Relaxed structures: SnGe2SiO8

One point defect at a time was put into SnGe2SiO8: O vacancy (next to 1 Ge, 1 Si and 1 Sn); O vacancy (next to 1 Ge, 1 O, 1 Si and 1 Sn); Ge vacancy (site 1 of 2). The perfect cell has 24 atoms. Its lattice was held, and the atoms relaxed.

A neutral O vacancy (next to 1 Ge, 1 Si and 1 Sn) in SnGe2SiO8 (Cmm2), 24-atom cell, relaxed in PBE (VASP):
23
Lattice="6.3135 0 0 0 -6.4328 0 -3.1567 3.2164 -5.8993" pbc="T T T"
Ge 3.199 -3.216 -5.797
O -0.105 -2.028 -5.769
O 3.171 -1.209 -5.816
O 3.171 1.209 -5.816
O -0.105 2.028 -5.769
O 1.804 -3.216 -4.462
O -1.341 0 -4.522
O 1.296 0 -4.518
Si 3.137 0 -4.452
Si 0.161 -3.216 -4.445
O -0.117 -4.35 -3.059
Sn 3.447 -3.216 -3.145
O -0.117 -2.083 -3.059
O 3.158 -1.141 -3.03
Sn -0.037 0 -2.969
O 3.158 1.141 -3.03
O 1.948 -3.216 -1.486
Ge 0.054 -3.216 -1.419
O 1.251 0 -1.395
Ge 3.142 0 -1.433
O 4.435 -3.216 -1.349
O 5.047 0 -1.328
Ge 3.111 -3.216 -0.006

A neutral O vacancy (next to 1 Ge, 1 O, 1 Si and 1 Sn) in SnGe2SiO8 (Cmm2), 24-atom cell, relaxed in PBE (VASP):
23
Lattice="6.3135 0 0 0 -6.4328 0 -3.1567 3.2164 -5.8993" pbc="T T T"
O 0 -1.966 -5.882
O 3.157 -1.251 -5.784
Ge 0 -0.021 -5.802
O 3.157 1.178 -5.812
O 0 2.018 -5.818
Si 0 -3.084 -4.605
O -1.825 -3.274 -4.531
O 1.825 -3.274 -4.531
O -1.301 -0.015 -4.445
O 1.301 -0.015 -4.445
Si 3.157 -0.038 -4.442
O 0 -2.399 -3.055
Sn 3.157 -3.204 -2.971
O 3.157 -1.166 -3.038
O 3.157 1.14 -3.023
Sn 0 0.766 -2.93
Ge 3.157 -0.047 -1.488
Ge 0 -3.214 -1.382
O 1.906 -3.232 -1.354
O 4.408 -3.232 -1.354
O 1.254 -0.081 -1.424
O 5.059 -0.081 -1.424
Ge 0 -0.094 -0.02

A neutral Ge vacancy (site 1 of 2) in SnGe2SiO8 (Cmm2), 24-atom cell, spin-polarized, relaxed in PBE (VASP):
23
Lattice="6.3135 0 0 0 -6.4328 0 -3.1567 3.2164 -5.8993" pbc="T T T"
Ge 0 0 -5.885
O 0 -1.977 -5.796
O 3.157 -1.097 -5.81
O 3.157 1.097 -5.81
O 0 1.977 -5.796
O -1.692 -3.216 -4.507
O 1.692 -3.216 -4.507
O -1.305 0 -4.491
O 1.305 0 -4.491
Si 0 -3.216 -4.43
Si 3.157 0 -4.416
Sn 3.157 -3.216 -3.14
O 3.157 -1.163 -3.103
O 3.157 1.163 -3.103
O 0 -4.376 -2.981
O 0 -2.057 -2.981
Sn 0 0 -2.823
Ge 0 -3.216 -1.477
Ge 3.157 0 -1.469
O 1.916 -3.216 -1.423
O 4.398 -3.216 -1.423
O 1.378 0 -1.378
O 4.936 0 -1.378
